Relaxed structures: VO

Shear strain was applied to VO between [110] and [001]. The strain is the decrease of the right angle between them, in hundredths of a radian. Only the atoms relaxed in the strained cells.

VO (I4/mmm), spin-polarized, relaxed in LDA (VASP):
{"group": "I4/mmm", "cell": {"a": 2.92, "c": 4.128}, "sites": [["O", "2b", 0, 0, 0.5], ["V", "2a", 0, 0, 0]]}

VO (I4/mmm), spin-polarized, relaxed in LAK (VASP):
{"group": "I4/mmm", "cell": {"a": 3.109, "c": 4.343}, "sites": [["O", "2b", 0, 0, 0.5], ["V", "2a", 0, 0, 0]]}

VO (I4/mmm), +1.8% shear strain between [110] and [001], spin-polarized, relaxed in PBE (GPAW):
{"group": "C2/m", "cell": {"a": 4.271, "b": 4.291, "c": 3.0, "beta": 134.35}, "sites": [["O", "2b", 0, 0.5, 0], ["V", "2a", 0, 0, 0]]}

VO (I4/mmm), +1.8% shear strain between [110] and [001], spin-polarized, relaxed in LDA (VASP):
{"group": "C2/m", "cell": {"a": 4.128, "b": 4.13, "c": 2.893, "beta": 134.47}, "sites": [["O", "2b", 0, 0.5, 0], ["V", "2a", 0, 0, 0]]}

VO (I4/mmm), +3.6% shear strain between [110] and [001], spin-polarized, relaxed in PBE (GPAW):
{"group": "C2/m", "cell": {"a": 4.272, "b": 4.291, "c": 2.973, "beta": 133.83}, "sites": [["O", "2b", 0, 0.5, 0], ["V", "2a", 0, 0, 0]]}

VO (I4/mmm), +3.6% shear strain between [110] and [001], spin-polarized, relaxed in LDA (VASP):
{"group": "C2/m", "cell": {"a": 4.129, "b": 4.13, "c": 2.867, "beta": 133.95}, "sites": [["O", "2b", 0, 0.5, 0], ["V", "2a", 0, 0, 0]]}

VO (I4/mmm), +5.4% shear strain between [110] and [001], spin-polarized, relaxed in PBE (GPAW):
{"group": "C2/m", "cell": {"a": 4.273, "b": 4.291, "c": 2.946, "beta": 133.31}, "sites": [["O", "2b", 0, 0.5, 0], ["V", "2a", 0, 0, 0]]}

VO (I4/mmm), +5.4% shear strain between [110] and [001], spin-polarized, relaxed in LDA (VASP):
{"group": "C2/m", "cell": {"a": 4.129, "b": 4.13, "c": 2.841, "beta": 133.44}, "sites": [["O", "2b", 0, 0.5, 0], ["V", "2a", 0, 0, 0]]}
